Relaxed structures: Li2TeO3

Sheets with different numbers of (001) layers were taken from layered Li2TeO3, stacked as in the bulk. Indices refer to the conventional cell of the ordered crystal (C2/c). Each sheet stands free in vacuum, and its atoms and in-plane lattice relaxed.

Li2TeO3 (C2/c), relaxed in PBE+D3(BJ) (Quantum ESPRESSO):
{"group": "C2/c", "cell": {"a": 5.024, "b": 9.552, "c": 13.059, "beta": 95.64}, "sites": [["Li", "8f", 0.2065, 0.2508, 0.8223], ["Li", "8f", 0.2075, 0.0636, 0.3178], ["O", "8f", 0.1378, 0.4084, 0.1019], ["O", "8f", 0.1784, 0.0573, 0.1667], ["O", "8f", 0.183, 0.2439, 0.6698], ["Te", "8f", 0.2418, 0.4058, 0.4187]]}

A sheet of Li2TeO3 (C2/c), 1 layer, relaxed in PBE+D3(BJ) (Quantum ESPRESSO):
12
Lattice="5.3969 -0.044 0 -2.3814 4.5201 0 0 0 17.3807" pbc="T T F"
Te 4.035 0.63 6.51
O 3.171 2.27 6.855
O 0.18 0.843 7.596
O 0.643 3.974 7.596
Li 1.505 2.226 7.784
Li -1.247 3.663 7.784
Li 0.238 0.844 9.596
Li 0.609 3.927 9.596
O 1.563 2.227 9.784
O -1.281 3.616 9.784
O 3.969 0.756 10.526
Te 3.105 2.396 10.871

A sheet of Li2TeO3 (C2/c), 2 layers, relaxed in PBE+D3(BJ) (Quantum ESPRESSO):
24
Lattice="5.3927 -0.0083 0 -2.3501 4.4722 0 0 0 23.8785" pbc="T T F"
Te 4.019 0.639 6.501
O 3.161 2.29 6.816
O 0.164 0.844 7.588
O 0.656 3.969 7.621
Li 1.51 2.212 7.781
Li -1.228 3.614 7.778
Li 0.226 0.834 9.567
Li 0.62 3.895 9.631
O 1.585 2.183 9.756
O -1.265 3.55 9.763
O 3.988 0.755 10.599
Te 3.1 2.41 10.881
Te 0.541 0.915 12.998
O -0.347 2.57 13.28
O 2.057 1.141 14.123
O 2.556 4.246 14.115
Li 0.671 3.901 14.247
Li 3.415 2.49 14.311
Li 2.131 1.113 16.097
Li 2.519 4.183 16.101
O 3.478 2.481 16.29
O 0.635 3.828 16.258
O 0.48 1.035 17.062
Te -0.377 2.685 17.377
